Relaxed structures: GaAlPN

One point defect at a time was put into GaAlPN: Ga-on-Al antisite; Ga-on-P antisite; Al interstitial. The perfect cell has 32 atoms. Its lattice was held, and the atoms relaxed.

A neutral Ga-on-Al antisite in GaAlPN (Pmm2), 32-atom cell, relaxed in PBEsol (Quantum ESPRESSO):
{"group": "Fmm2", "cell": {"a": 13.95, "b": 14.12, "c": 9.79}, "sites": [["Al", "4a", 0, 0, 0.5272], ["Al", "8b", 0.25, 0.25, 0.0277], ["Al", "8c", 0, 0.2491, 0.5287], ["Al", "8d", 0.2491, 0, 0.5269], ["Ga", "4a", 0, 0, 0.0178], ["Ga", "16e", 0.1251, 0.1242, 0.2278], ["Ga", "16e", 0.1255, 0.125, 0.7276], ["N", "8d", 0.1246, 0, 0.6193], ["N", "8d", 0.1274, 0, 0.1208], ["N", "16e", 0.125, 0.2498, 0.1192], ["P", "8c", 0, 0.1249, 0.3763], ["P", "8c", 0, 0.1277, 0.8752], ["P", "16e", 0.2499, 0.1252, 0.3767]]}

A neutral Ga-on-P antisite in GaAlPN (Pmm2), 32-atom cell, relaxed in PBEsol (Quantum ESPRESSO):
{"group": "Fmm2", "cell": {"a": 13.95, "b": 14.12, "c": 9.79}, "sites": [["Al", "8c", 0, 0.1158, 0.1844], ["Al", "8c", 0, 0.1346, 0.6447], ["Al", "16e", 0.2463, 0.1261, 0.1519], ["Ga", "4a", 0, 0, 0.9901], ["Ga", "8d", 0.1239, 0, 0.8229], ["Ga", "8d", 0.1329, 0, 0.3632], ["Ga", "16e", 0.1259, 0.2464, 0.8527], ["N", "16e", 0.1263, 0.1293, 0.7319], ["N", "16e", 0.1268, 0.1253, 0.2557], ["P", "4a", 0, 0, 0.5026], ["P", "8b", 0.25, 0.25, 0.0006], ["P", "8c", 0, 0.2273, 0.0013], ["P", "8d", 0.2355, 0, 0.0022]]}

A neutral Al interstitial in GaAlPN (Pmm2), 32-atom cell, relaxed in PBEsol (Quantum ESPRESSO):
33
Lattice="0 6.9748 4.8952 0 -6.9748 4.8952 7.0598 0 4.8952" pbc="T T T"
Ga 1.694 -1.751 2.601
Ga 1.766 1.707 2.683
N 0.066 -1.751 3.736
N 3.546 1.72 3.726
N 3.275 -1.751 3.81
Al 0.073 -3.567 4.524
Al 0.074 0.065 4.524
Al 3.443 0.012 4.657
P 1.77 3.474 6.021
P 5.289 0.014 6.071
P 1.733 -3.437 6.204
P 1.733 -0.065 6.205
Al 0.087 -1.751 6.653
Ga 5.474 -1.751 7.506
Ga 5.3 -5.237 7.573
Ga 5.3 1.735 7.573
Ga 1.766 1.766 7.579
Ga 4.816 5.224 7.623
Ga 2.281 -1.752 7.911
N 6.664 5.224 8.499
N 7.045 -5.267 8.587
N 3.546 1.753 8.622
N 7.045 1.765 8.587
N 3.982 -1.751 8.762
Al 7.029 3.52 9.426
Al 3.633 -3.534 9.532
Al 3.633 0.032 9.532
Al 3.444 3.462 9.553
P 1.77 -0.001 10.916
P 5.373 -3.472 11.032
P 5.373 -0.03 11.032
P 5.29 3.459 10.966
Al 7.028 -0.047 14.322
